Computed properties of Ba2NiCd (R3m)

This crystal was built from Ba2NiZn (R3m) by replacing Zn by Cd.

Method
We optimised the atoms and lattice with plane-wave r2SCAN, keeping the symmetry. For comparison we relaxed it with the hybrid HSE06, PBEsol and the machine-learned potential PET-OMat-S.

Computing times, on virtual CPUs of a shared AMD EPYC server
Method | k-points | One run
r2SCAN | 10×10×10 | 2.4 min on 1 CPU
PBEsol | 10×10×10 | 87 s on 1 CPU
r2SCAN+rVV10 | 10×10×10 | 98 s on 2 CPUs
HSE06 | 8×8×8 | 71 s on 8 CPUs
PET-OMat-S | n/a | under 1 s on 1 CPU
One run is the wall time to compute the 4-atom cell from scratch, at fixed geometry with those k-points, plus any analysis of its bands, orbitals and charges, which differs between methods.

The properties listed below are for a state with no moment on Ni. The Fermi velocity is from interpolated bands, which at times puts it 10 to 20% too low. HSE06 tends to make a metal's bands too wide and its moments too large, so a GGA is often nearer to measurement. The density of states is a broadened average over interpolated bands, and can be 20% or more from the value at the Fermi level itself.

Properties
Property | r2SCAN | HSE06 | PBEsol | PET-OMat-S
Formation energy (eV/atom) | −0.080 | −0.091 | −0.082 | −0.106
Volume per atom (Å³) | 39.43 | 39.90 | 36.83 | 39.55
Bulk modulus (GPa) | n/a | n/a | 17 | n/a
Density of states at E_F (states/eV per atom) | 0.84 | 0.65 | 0.84 | n/a
Shear modulus (GPa) | n/a | n/a | 4 | n/a
Debye temperature from elasticity (K) | n/a | n/a | 91 | n/a
Highest phonon at Γ (cm⁻¹) | 145 | 136 | 160 | 144
Mean Fermi velocity (10⁵ m/s) | 3.0 | 3.7 | 3.1 | n/a

It has no band gap in r2SCAN. It has none in HSE06 either.

Stability
At 0 K, r2SCAN finds no imaginary vibration at the zone centre, though PET-OMat-S finds almost no stiffness against one strain.

Structure
The crystal is trigonal (R3m). Its primitive cell in JSON:
{"lattice_angstrom": [[-4.6182, 0.0, 0.0], [2.3091, -3.9995, 0.0], [2.3091, 1.3332, 8.5389]], "species": ["Ni", "Cd", "Ba", "Ba"], "fractional": [[0.165, 0.5825, 0.7475], [0.4973, 0.2487, 0.746], [0.9989, 0.9995, 0.9984], [0.6625, 0.8313, 0.4938]]}